Relaxed structures: GaAlSb2

Films of GaAlSb2 were cut with (100) or (110) faces. Each has the bulk's composition, and bare surfaces. The in-plane lattice was held at the bulk's, and all atoms relaxed.

The (100) surface of GaAlSb2 (Pca21), 15.0 Å film, relaxed in r2SCAN:
32
Lattice="7.5433 0 0 0 7.5248 0 0 0 25.8828" pbc="T T F"
Sb 4.671 1.145 6.208
Sb 0.87 2.587 6.209
Ga 7.046 4.537 7.188
Al 3.296 6.947 7.574
Ga 6.768 1.268 7.846
Al 3.042 2.547 7.789
Sb 4.577 4.734 8.162
Sb 0.73 6.564 8.193
Sb 2.983 1.054 10.174
Sb 6.759 2.659 10.205
Ga 0.67 4.937 10.403
Al 4.504 6.293 10.418
Ga 0.725 1.131 11.701
Al 4.521 2.571 11.726
Sb 2.933 4.791 11.902
Sb 6.725 6.434 11.947
Sb 0.818 2.672 13.936
Sb 4.61 1.028 13.981
Ga 6.818 4.894 14.182
Al 3.022 6.333 14.157
Ga 6.873 1.174 15.48
Al 3.039 2.53 15.465
Sb 4.56 4.817 15.709
Sb 0.784 6.421 15.678
Sb 2.966 0.972 17.721
Sb 6.813 2.802 17.689
Ga 0.775 5.03 18.037
Al 4.501 6.31 18.094
Al 4.247 3.185 18.309
Ga 0.498 0.775 18.694
Sb 2.872 4.907 19.675
Sb 6.673 6.349 19.674

The (100) surface of GaAlSb2 (Pca21), 15.0 Å film, relaxed in PBEsol:
32
Lattice="7.4833 0 0 0 7.4784 0 0 0 25.8828" pbc="T T F"
Sb 4.624 1.165 6.217
Sb 0.868 2.534 6.229
Ga 7.02 4.479 7.265
Al 3.297 6.916 7.625
Al 2.992 2.523 7.843
Ga 6.68 1.259 7.877
Sb 4.551 4.678 8.223
Sb 0.73 6.549 8.242
Sb 2.963 1.046 10.198
Sb 6.698 2.655 10.201
Ga 0.654 4.921 10.413
Al 4.467 6.25 10.445
Ga 0.719 1.11 11.695
Al 4.497 2.584 11.743
Sb 2.877 4.751 11.931
Sb 6.654 6.405 11.988
Sb 0.83 2.666 13.894
Sb 4.606 1.012 13.952
Al 2.986 6.323 14.14
Ga 6.764 4.849 14.188
Al 3.016 2.511 15.438
Ga 6.829 1.182 15.469
Sb 4.521 4.785 15.685
Sb 0.785 6.395 15.682
Sb 6.754 2.81 17.641
Sb 2.933 0.939 17.66
Ga 0.803 4.998 18.006
Al 4.491 6.262 18.04
Al 4.187 3.177 18.258
Ga 0.463 0.74 18.618
Sb 2.859 4.904 19.666
Sb 6.616 6.274 19.654

The (110) surface of GaAlSb2 (Pca21), 10.6 Å film, relaxed in r2SCAN:
32
Lattice="7.5248 0 0 0 10.6663 0 0 0 23.2638" pbc="T T F"
Sb 2.642 7.543 6.449
Sb 6.272 5.341 7.184
Sb 1.184 2.571 7.589
Ga 1.19 5.982 8.024
Al 7.238 0.529 8.129
Ga 4.635 7.172 8.101
Sb 1.09 8.925 8.567
Al 2.391 0.649 8.931
Sb 4.895 1.297 8.894
Ga 4.989 3.997 9.117
Sb 2.688 5.065 10.044
Ga 1.056 2.995 10.299
Sb 4.801 8.36 10.469
Al 6.534 10.436 10.593
Al 2.285 9.271 11.059
Sb 6.307 4.069 11.447
Sb 2.545 1.264 11.817
Al 6.047 6.729 12.205
Al 2.772 5.564 12.671
Sb 1.039 7.64 12.795
Ga 4.819 2.338 12.965
Sb 6.45 0.268 13.22
Ga 1.227 1.336 14.147
Al 6.153 4.685 14.333
Sb 1.133 4.037 14.369
Sb 4.853 7.075 14.697
Al 3.475 4.805 15.134
Ga 0.873 8.827 15.163
Ga 4.953 10.018 15.239
Sb 4.946 2.763 15.675
Sb 2.51 10.659 16.079
Sb 6.405 8.457 16.815

The (110) surface of GaAlSb2 (Pca21), 10.6 Å film, relaxed in PBEsol:
32
Lattice="7.4784 0 0 0 10.5869 0 0 0 23.2638" pbc="T T F"
Sb 2.612 7.475 6.469
Sb 6.151 5.259 7.137
Sb 1.251 2.618 7.624
Ga 1.141 5.803 7.919
Al 7.182 0.568 8.022
Ga 4.52 7.026 8.221
Sb 1.055 8.832 8.545
Al 2.399 0.612 8.942
Sb 4.928 1.225 9.122
Ga 4.936 3.921 9.084
Sb 2.672 5.072 9.992
Ga 1.028 2.978 10.346
Sb 4.782 8.38 10.476
Al 6.735 10.311 10.651
Al 2.205 9.185 11.054
Sb 6.231 4.06 11.435
Sb 2.492 1.234 11.829
Al 5.944 6.696 12.21
Al 2.995 5.569 12.613
Sb 1.043 7.5 12.788
Ga 4.767 2.315 12.918
Sb 6.411 0.222 13.272
Sb 1.189 4.069 14.142
Ga 1.197 1.372 14.18
Al 6.138 4.682 14.322
Sb 4.794 7.049 14.719
Ga 0.781 8.855 15.043
Al 3.443 4.726 15.242
Ga 4.88 10.077 15.345
Sb 4.99 2.676 15.64
Sb 2.412 0.034 16.127
Sb 6.351 8.405 16.795
